Relaxed structures: CuGe2

The crystal structure of CuGe2 was changed from Fmmm to I4/mcm, MoSi2 type or AlB2 type. The composition was held, and the atoms and the lattice relaxed within each structure's symmetry.

CuGe2 (I4/mcm), started as Fmmm, relaxed in PBEsol (GPAW):
{"group": "I4/mcm", "cell": {"a": 6.122, "c": 5.029}, "sites": [["Cu", "4a", 0, 0, 0.25], ["Ge", "8h", 0.1557, 0.3443, 0]]}

CuGe2 (I4/mcm), started as Fmmm, relaxed in PBE (CP2K):
{"group": "I4/mcm", "cell": {"a": 6.255, "c": 5.16}, "sites": [["Cu", "4a", 0, 0, 0.25], ["Ge", "8h", 0.1566, 0.3434, 0.5]]}

CuGe2 (I4/mcm), started as I4/mcm, relaxed in PBEsol (GPAW):
{"group": "I4/mcm", "cell": {"a": 6.07, "c": 5.114}, "sites": [["Cu", "4a", 0, 0, 0.25], ["Ge", "8h", 0.1564, 0.3436, 0]]}

CuGe2 (I4/mcm), started as I4/mcm, relaxed in PBE (CP2K):
{"group": "I4/mcm", "cell": {"a": 6.209, "c": 5.239}, "sites": [["Cu", "4a", 0, 0, 0.25], ["Ge", "8h", 0.1575, 0.3425, 0]]}

CuGe2 (I4/mmm), unstable to distortion according to a learned potential, relaxed in PBEsol (GPAW):
{"group": "I4/mmm", "cell": {"a": 3.497, "c": 7.845}, "sites": [["Cu", "2a", 0, 0, 0], ["Ge", "4e", 0, 0, 0.3321]]}

CuGe2 (I4/mmm), unstable to distortion according to a learned potential, relaxed in PBE (CP2K):
{"group": "I4/mmm", "cell": {"a": 3.609, "c": 7.904}, "sites": [["Cu", "2a", 0, 0, 0], ["Ge", "4e", 0, 0, 0.3312]]}
